Relaxed structures: BiNbO4

In BiNbO4, one Bi atom in 4 (6-fold site) was replaced by Zn, Mo or Ag. All runs used one cell of 24 atoms, in which the atoms and the lattice relaxed.

Zn substituting for Bi (6-fold site) in BiNbO4 (P-1), 1 in 4, spin-polarized, relaxed in HSE06:
24
Lattice="5.4418 -0.2661 0.1006 0.0141 7.7298 -0.1388 0.0743 1.6105 7.5202" pbc="T T T"
O 4.452 2.472 0.42
O 2.928 6.516 0.81
Zn 1.688 0.699 0.863
O 0.286 7.169 1.064
Nb 1.342 5.267 1.339
O 2.394 3.812 1.615
O 5.129 4.436 2.231
O 2.787 1.242 2.355
Nb 4.022 2.869 2.456
Bi 4.215 7.294 2.694
O 5.29 1.552 2.888
O 1.869 6.001 3.257
O 3.452 3.241 4.198
Bi 1.498 1.938 4.74
O 0.185 7.523 4.746
Nb 1.552 6.085 5.079
O 2.732 7.92 5.187
O 0.404 4.621 5.253
O 3.23 5.464 5.858
O 5.046 1.914 6.187
Nb 4.111 3.713 6.245
O 2.45 2.799 6.639
Bi 4.357 7.718 6.596
O 0.942 6.626 7.062

Zn substituting for Bi (6-fold site) in BiNbO4 (P-1), 1 in 4, spin-polarized, relaxed in PBEsol:
24
Lattice="5.4202 -0.2808 0.0855 -0.0068 7.7053 -0.1822 0.0474 1.5619 7.4667" pbc="T T T"
O 4.463 2.464 0.427
Zn 1.678 0.646 0.837
O 2.841 6.483 0.766
O 0.213 7.145 0.976
Nb 1.326 5.234 1.315
O 2.325 3.722 1.551
O 5.046 4.476 2.203
O 2.718 1.221 2.363
Nb 3.982 2.864 2.401
Bi 4.122 7.222 2.679
O 5.239 1.542 2.897
O 1.901 5.929 3.174
O 3.379 3.269 4.158
Bi 1.464 1.889 4.631
O 0.19 7.451 4.615
Nb 1.546 6.025 5.025
O 2.718 7.846 5.065
O 0.397 4.544 5.163
O 3.233 5.452 5.84
O 5.018 1.87 6.092
Nb 4.086 3.629 6.171
Bi 4.341 7.615 6.538
O 2.425 2.754 6.604
O 0.879 6.545 6.953

Zn substituting for Bi (6-fold site) in BiNbO4 (P-1), 1 in 4, spin-polarized, relaxed in r2SCAN:
24
Lattice="5.4372 -0.27 0.0901 0.0089 7.7208 -0.1606 0.0575 1.5873 7.5215" pbc="T T T"
O 4.497 2.464 0.43
O 2.878 6.508 0.789
Zn 1.673 0.688 0.858
O 0.245 7.173 1.012
Nb 1.34 5.248 1.322
O 2.362 3.755 1.573
O 5.09 4.473 2.221
O 2.764 1.228 2.359
Nb 4.011 2.87 2.445
Bi 4.179 7.255 2.685
O 5.28 1.55 2.908
O 1.891 5.966 3.221
O 3.417 3.263 4.192
Bi 1.473 1.923 4.71
O 0.187 7.487 4.697
Nb 1.549 6.057 5.06
O 0.407 4.575 5.221
O 2.726 7.896 5.151
O 3.242 5.468 5.876
O 5.034 1.891 6.156
Nb 4.106 3.678 6.245
Bi 4.352 7.668 6.592
O 2.437 2.79 6.659
O 0.903 6.583 7.03

Zn substituting for Bi (6-fold site) in BiNbO4 (P-1), 1 in 4, spin-polarized, relaxed in r2SCAN+D3(BJ)-ATM:
24
Lattice="5.4166 -0.2629 0.0914 0.0173 7.6861 -0.1712 0.0605 1.5695 7.4998" pbc="T T T"
O 4.51 2.457 0.435
O 2.871 6.477 0.773
Zn 1.647 0.715 0.863
O 0.252 7.142 0.998
Nb 1.336 5.225 1.307
O 2.348 3.722 1.55
O 5.063 4.48 2.217
O 2.749 1.225 2.364
Nb 3.999 2.863 2.435
Bi 4.164 7.209 2.673
O 5.268 1.547 2.901
O 1.909 5.926 3.198
O 3.405 3.261 4.183
Bi 1.47 1.919 4.686
O 0.193 7.432 4.663
Nb 1.555 6.019 5.035
O 2.726 7.856 5.121
O 0.424 4.527 5.19
O 3.251 5.451 5.868
O 5.019 1.871 6.138
Nb 4.102 3.653 6.232
O 2.433 2.783 6.649
Bi 4.342 7.615 6.564
O 0.897 6.537 6.994

Mo substituting for Bi (6-fold site) in BiNbO4 (P-1), 1 in 4, spin-polarized, relaxed in HSE06:
24
Lattice="5.438 -0.2382 0.0915 0.0423 7.5504 -0.0804 0.0705 1.6303 7.6472" pbc="T T T"
O 4.795 2.239 0.472
O 3.016 6.253 0.991
Mo 1.217 1.608 1.166
O 0.468 7.17 1.248
Nb 1.362 5.382 1.292
O 2.264 3.506 1.583
O 5.042 4.477 2.177
O 2.835 1.205 2.392
Nb 3.94 2.961 2.532
Bi 4.089 6.994 2.754
O 5.427 1.676 2.927
O 2.006 5.688 3.332
O 3.532 3.2 4.276
Bi 1.312 1.84 4.788
O 0.292 7.368 4.778
Nb 1.593 5.919 5.126
O 2.786 7.718 5.164
O 0.414 4.55 5.412
O 3.275 5.294 5.959
O 4.964 1.85 6.193
Nb 4.08 3.559 6.466
Bi 4.286 7.386 6.644
O 2.451 2.889 7.035
O 1.164 6.577 7.192

Mo substituting for Bi (6-fold site) in BiNbO4 (P-1), 1 in 4, spin-polarized, relaxed in PBEsol:
24
Lattice="5.4284 -0.2524 0.1137 0.0228 7.5611 -0.0886 0.0992 1.6226 7.5165" pbc="T T T"
O 4.777 2.241 0.532
O 3.021 6.312 0.923
Mo 1.165 1.631 1.131
O 0.521 7.241 1.21
Nb 1.357 5.468 1.293
O 2.221 3.486 1.522
O 5.006 4.531 2.172
Nb 3.903 2.999 2.441
O 2.679 1.231 2.465
Bi 4.033 7.05 2.829
O 5.361 1.652 2.909
O 2.065 5.642 3.241
O 3.514 3.182 4.246
Bi 1.378 1.792 4.632
O 0.327 7.317 4.604
O 2.863 7.669 4.993
Nb 1.616 5.872 5.077
O 0.443 4.476 5.319
O 3.311 5.276 5.862
O 4.977 1.782 6.125
Nb 4.095 3.485 6.323
Bi 4.331 7.316 6.584
O 2.454 2.943 7.047
O 1.187 6.581 7.021

Mo substituting for Bi (6-fold site) in BiNbO4 (P-1), 1 in 4, spin-polarized, relaxed in r2SCAN:
24
Lattice="5.4524 -0.2435 0.0967 0.0357 7.5664 -0.0819 0.077 1.6318 7.6175" pbc="T T T"
O 4.797 2.254 0.489
O 3.024 6.296 0.964
Mo 1.205 1.614 1.153
O 0.475 7.2 1.237
Nb 1.366 5.417 1.293
O 2.264 3.51 1.56
O 5.048 4.508 2.184
O 2.802 1.214 2.412
Nb 3.942 2.98 2.514
Bi 4.084 7.026 2.789
O 5.424 1.675 2.925
O 2.045 5.683 3.303
O 3.526 3.2 4.284
O 0.303 7.363 4.73
Bi 1.343 1.841 4.767
Nb 1.597 5.915 5.115
O 2.822 7.723 5.121
O 0.421 4.521 5.374
O 3.292 5.299 5.943
O 4.989 1.831 6.193
Nb 4.092 3.544 6.433
Bi 4.308 7.38 6.646
O 2.442 2.88 7.013
O 1.171 6.582 7.144

Mo substituting for Bi (6-fold site) in BiNbO4 (P-1), 1 in 4, spin-polarized, relaxed in r2SCAN+D3(BJ)-ATM:
24
Lattice="5.4421 -0.2449 0.0979 0.0329 7.5461 -0.0851 0.0784 1.6238 7.5822" pbc="T T T"
O 4.781 2.257 0.492
O 3.014 6.294 0.949
Mo 1.198 1.611 1.143
O 0.47 7.184 1.223
Nb 1.364 5.409 1.289
O 2.258 3.5 1.543
O 5.032 4.507 2.18
O 2.784 1.212 2.41
Nb 3.933 2.974 2.497
Bi 4.076 7.011 2.789
O 5.407 1.669 2.915
O 2.051 5.658 3.281
O 3.514 3.186 4.271
Bi 1.354 1.84 4.747
O 0.303 7.331 4.696
Nb 1.592 5.892 5.093
O 2.823 7.697 5.093
O 0.425 4.488 5.339
O 3.29 5.279 5.915
O 4.986 1.815 6.175
Nb 4.084 3.524 6.398
Bi 4.303 7.35 6.627
O 2.432 2.858 6.971
O 1.167 6.554 7.104

Ag substituting for Bi (6-fold site) in BiNbO4 (P-1), 1 in 4, relaxed in HSE06:
24
Lattice="5.4644 -0.1993 0.1158 0.1158 7.934 -0.0442 0.1244 1.7475 7.4488" pbc="T T T"
O 4.86 2.341 0.478
O 2.968 6.847 0.928
Ag 1.175 1.759 1.087
O 0.237 7.145 1.26
Nb 1.441 5.738 1.35
O 2.742 4.079 1.575
O 2.732 1.44 2.336
O 5.466 4.409 2.325
Nb 4.098 3.186 2.39
Bi 4.011 7.522 2.743
O 5.481 1.586 2.798
O 2.11 6.142 3.292
O 3.697 3.301 4.221
Bi 1.335 1.794 4.606
O 0.401 7.791 4.683
Nb 1.648 6.248 5.131
O 2.902 8.142 5.088
O 0.454 4.886 5.297
O 3.348 5.562 5.784
O 4.998 1.994 6.129
Nb 4.123 3.789 6.184
Bi 4.415 7.921 6.601
O 2.514 3.259 6.907
O 1.298 6.904 7.052

Ag substituting for Bi (6-fold site) in BiNbO4 (P-1), 1 in 4, relaxed in PBEsol:
24
Lattice="5.4452 -0.2177 0.1191 0.0867 7.8591 -0.0722 0.1218 1.7039 7.4144" pbc="T T T"
O 4.801 2.343 0.5
O 2.971 6.757 0.885
Ag 1.143 1.721 1.079
O 0.266 7.155 1.219
Nb 1.44 5.692 1.327
O 2.621 3.969 1.508
Nb 4.042 3.153 2.345
O 5.339 4.463 2.327
O 2.689 1.39 2.375
O 5.413 1.581 2.818
Bi 4.052 7.434 2.772
O 2.137 5.994 3.248
O 3.598 3.243 4.201
Bi 1.406 1.807 4.572
O 0.381 7.654 4.575
O 2.885 8.019 5.026
Nb 1.64 6.15 5.083
O 0.446 4.749 5.244
O 3.351 5.514 5.785
O 4.998 1.942 6.1
Nb 4.111 3.693 6.14
Bi 4.423 7.762 6.569
O 2.472 3.153 6.858
O 1.22 6.804 6.98

Ag substituting for Bi (6-fold site) in BiNbO4 (P-1), 1 in 4, relaxed in r2SCAN:
24
Lattice="5.4762 -0.2036 0.1158 0.1078 7.873 -0.0545 0.122 1.7244 7.4667" pbc="T T T"
O 4.836 2.361 0.492
O 3.003 6.771 0.919
Ag 1.168 1.724 1.083
O 0.28 7.168 1.241
Nb 1.45 5.703 1.34
O 2.652 3.984 1.56
O 5.385 4.475 2.33
O 2.733 1.392 2.372
Nb 4.078 3.171 2.389
O 5.466 1.594 2.823
Bi 4.072 7.449 2.767
O 2.136 6.049 3.286
O 3.66 3.264 4.234
Bi 1.379 1.815 4.615
O 0.401 7.704 4.656
Nb 1.65 6.181 5.123
O 2.913 8.076 5.087
O 0.465 4.787 5.289
O 3.371 5.53 5.811
O 5.032 1.965 6.153
Nb 4.136 3.736 6.207
Bi 4.435 7.821 6.611
O 2.501 3.167 6.896
O 1.272 6.839 7.05

Ag substituting for Bi (6-fold site) in BiNbO4 (P-1), 1 in 4, relaxed in r2SCAN+D3(BJ)-ATM:
24
Lattice="5.4616 -0.203 0.114 0.1069 7.8299 -0.0584 0.1195 1.7111 7.4454" pbc="T T T"
O 4.822 2.361 0.49
O 2.996 6.735 0.909
Ag 1.164 1.712 1.078
O 0.284 7.147 1.224
Nb 1.447 5.675 1.334
O 2.625 3.948 1.544
O 5.346 4.481 2.329
O 2.728 1.377 2.365
Nb 4.061 3.156 2.378
O 5.451 1.595 2.818
Bi 4.073 7.402 2.766
O 2.14 6.002 3.27
O 3.635 3.24 4.223
Bi 1.386 1.822 4.609
O 0.396 7.652 4.631
Nb 1.643 6.142 5.103
O 2.905 8.032 5.07
O 0.468 4.737 5.261
O 3.369 5.502 5.795
O 5.024 1.948 6.139
Nb 4.125 3.708 6.188
Bi 4.425 7.762 6.595
O 2.486 3.132 6.867
O 1.257 6.789 7.024
